Relaxed structures: NaF

Hydrostatic pressure was applied to NaF. The atoms and the lattice relaxed at each pressure.

NaF (Fm-3m), relaxed in LDA (GPAW):
{"group": "Fm-3m", "cell": {"a": 4.513}, "sites": [["F", "4b", 0, 0, 0.5], ["Na", "4a", 0, 0, 0]]}

NaF (Fm-3m), at 3 GPa, relaxed in r2SCAN (VASP):
{"group": "Fm-3m", "cell": {"a": 4.503}, "sites": [["F", "4b", 0, 0, 0.5], ["Na", "4a", 0, 0, 0]]}

NaF (Fm-3m), at 3 GPa, relaxed in LDA (GPAW):
{"group": "Fm-3m", "cell": {"a": 4.448}, "sites": [["F", "4b", 0, 0, 0.5], ["Na", "4a", 0, 0, 0]]}

NaF (Fm-3m), at 6 GPa, relaxed in r2SCAN (VASP):
{"group": "Fm-3m", "cell": {"a": 4.445}, "sites": [["F", "4b", 0, 0, 0.5], ["Na", "4a", 0, 0, 0]]}

NaF (Fm-3m), at 9 GPa, relaxed in r2SCAN (VASP):
{"group": "Fm-3m", "cell": {"a": 4.402}, "sites": [["F", "4b", 0, 0, 0.5], ["Na", "4a", 0, 0, 0]]}

NaF (Fm-3m), at 9 GPa, relaxed in LDA (GPAW):
{"group": "Fm-3m", "cell": {"a": 4.349}, "sites": [["F", "4b", 0, 0, 0.5], ["Na", "4a", 0, 0, 0]]}

NaF (Fm-3m), at 9 GPa, relaxed in r2SCAN+rVV10 (VASP):
{"group": "Fm-3m", "cell": {"a": 4.386}, "sites": [["F", "4b", 0, 0, 0.5], ["Na", "4a", 0, 0, 0]]}
